Relaxed structures: GeSiO4

Biaxial strain was applied to GeSiO4 in the (001) plane. Positive strain is tensile. The atoms and the rest of the lattice relaxed, so that the only stress is the imposed one.

GeSiO4 (P-421m), -1.2% biaxial strain in the (001) plane, relaxed in PBEsol (VASP):
{"group": "P-42_1m", "cell": {"a": 4.253, "c": 5.621}, "sites": [["Ge", "2c", 0, 0.5, 0.3708], ["O", "4e", 0.1901, 0.6901, 0.6366], ["O", "4e", 0.1994, 0.6994, 0.1136], ["Si", "2c", 0, 0.5, 0.8796]]}

GeSiO4 (P-421m), +1.2% biaxial strain in the (001) plane, relaxed in PBEsol (VASP):
{"group": "P-42_1m", "cell": {"a": 4.357, "c": 5.544}, "sites": [["Ge", "2c", 0, 0.5, 0.3712], ["O", "4e", 0.1885, 0.6885, 0.6367], ["O", "4e", 0.1968, 0.6968, 0.1134], ["Si", "2c", 0, 0.5, 0.8791]]}

GeSiO4 (P-421m), +2.4% biaxial strain in the (001) plane, relaxed in PBEsol (VASP):
{"group": "P-42_1m", "cell": {"a": 4.408, "c": 5.511}, "sites": [["Ge", "2c", 0, 0.5, 0.3714], ["O", "4e", 0.1875, 0.6875, 0.6368], ["O", "4e", 0.1952, 0.6952, 0.1133], ["Si", "2c", 0, 0.5, 0.8789]]}

GeSiO4 (P-421m), +2.4% biaxial strain in the (001) plane, other dimensions held, relaxed in PBEsol (VASP):
{"group": "P-42_1m", "cell": {"a": 4.408, "c": 5.581}, "sites": [["Ge", "2c", 0, 0.5, 0.3713], ["O", "4e", 0.1873, 0.6873, 0.6369], ["O", "4e", 0.1951, 0.6951, 0.1133], ["Si", "2c", 0, 0.5, 0.8791]]}
